Relaxed structures: NiSe

Sheets with different numbers of (001) layers were taken from layered NiSe, stacked as in the bulk. Each sheet stands free in vacuum, and its atoms and in-plane lattice relaxed.

A sheet of NiSe (P4/nmm), 1 layer, relaxed in PBE+D3(BJ) (VASP) (doubtful):
4
Lattice="3.8074 0 0 0 3.8074 0 0 0 16.0474" pbc="T T F"
Se 1.904 0 6.676
Ni 0 0 8.024
Ni 1.904 1.904 8.024
Se 0 1.904 9.371
